Relaxed structures: SrSn2Ge2

Films of SrSn2Ge2 were cut with (11-20) or (10-11) faces. Each has the bulk's composition, and bare surfaces. Indices refer to the conventional cell of the ordered crystal (P-3m1). The in-plane lattice was held at the bulk's, and all atoms relaxed.

SrSn2Ge2 (P-3m1), relaxed in r2SCAN:
{"group": "P-3m1", "cell": {"a": 4.818, "c": 6.994}, "sites": [["Ge", "2d", "1/3", "2/3", 0.7431], ["Sn", "2d", "1/3", "2/3", 0.352], ["Sr", "1a", 0, 0, 0]]}

SrSn2Ge2 (P-3m1), relaxed in PBEsol:
{"group": "P-3m1", "cell": {"a": 4.786, "c": 6.844}, "sites": [["Ge", "2d", "1/3", "2/3", 0.7494], ["Sn", "2d", "1/3", "2/3", 0.349], ["Sr", "1a", 0, 0, 0]]}

The (11-20) surface of SrSn2Ge2 (P-3m1), 9.6 Å film, relaxed in r2SCAN:
20
Lattice="6.9952 0 0 0 8.344 0 0 0 20.1692" pbc="T T F"
Ge 1.838 1.461 6.426
Ge 5.157 6.883 6.426
Sn 4.579 1.269 6.541
Sn 2.416 7.075 6.541
Sr 0 4.172 6.654
Sn 2.448 2.748 8.807
Sn 4.547 5.596 8.807
Sr 0 0 8.915
Ge 5.173 2.754 8.929
Ge 1.822 5.59 8.929
Ge 1.822 1.418 11.24
Ge 5.173 6.926 11.24
Sr 0 4.172 11.254
Sn 4.547 1.424 11.363
Sn 2.448 6.92 11.363
Sr 0 0 13.515
Sn 2.416 2.903 13.628
Sn 4.579 5.441 13.628
Ge 5.157 2.711 13.744
Ge 1.838 5.633 13.744

The (11-20) surface of SrSn2Ge2 (P-3m1), 9.6 Å film, relaxed in PBEsol:
20
Lattice="6.8443 0 0 0 8.2893 0 0 0 20.1692" pbc="T T F"
Ge 1.749 1.446 6.424
Ge 5.095 6.844 6.424
Sn 4.513 1.259 6.565
Sr 0 4.145 6.648
Sn 2.331 7.031 6.565
Sn 2.363 2.732 8.808
Sn 4.481 5.557 8.808
Sr 0 0 8.937
Ge 5.091 2.736 8.931
Ge 1.753 5.553 8.931
Ge 1.753 1.408 11.239
Sr 0 4.145 11.232
Ge 5.091 6.881 11.239
Sn 4.481 1.413 11.362
Sn 2.363 6.877 11.362
Sr 0 0 13.521
Sn 2.331 2.886 13.604
Sn 4.513 5.403 13.604
Ge 5.095 2.699 13.745
Ge 1.749 5.59 13.745

The (10-11) surface of SrSn2Ge2 (P-3m1), 10.6 Å film, relaxed in r2SCAN:
15
Lattice="4.8174 0 0 -2.4087 8.1448 0 0 0 22.3396" pbc="T T F"
Sn 0 6.885 6.311
Ge 0 0.008 7.3
Sr 2.409 2.268 7.687
Ge 0 4.521 7.793
Sn 2.409 5.777 8.651
Sn 0 0.829 10.048
Ge 2.409 2.101 10.94
Sr 0 4.352 11.17
Ge 2.409 6.603 11.399
Sn 0 7.875 12.292
Sn 2.409 2.927 13.688
Ge 0 4.183 14.546
Sr 2.409 6.436 14.653
Ge 2.409 0.551 15.04
Sn 0 1.82 16.029

The (10-11) surface of SrSn2Ge2 (P-3m1), 10.6 Å film, relaxed in PBEsol:
15
Lattice="4.7859 0 0 -2.3929 8.0014 0 0 0 22.3396" pbc="T T F"
Sn 0 6.713 6.37
Ge 2.393 7.99 7.32
Sr 2.393 2.176 7.715
Ge 0 4.349 7.843
Sn 2.393 5.621 8.694
Sn 0 0.821 10.051
Ge 2.393 2.097 10.923
Sr 0 4.275 11.17
Ge 2.393 6.454 11.416
Sn 0 7.73 12.288
Sn 2.393 2.93 13.646
Ge 0 4.202 14.496
Sr 2.393 6.375 14.624
Ge 2.393 0.561 15.02
Sn 0 1.838 15.969
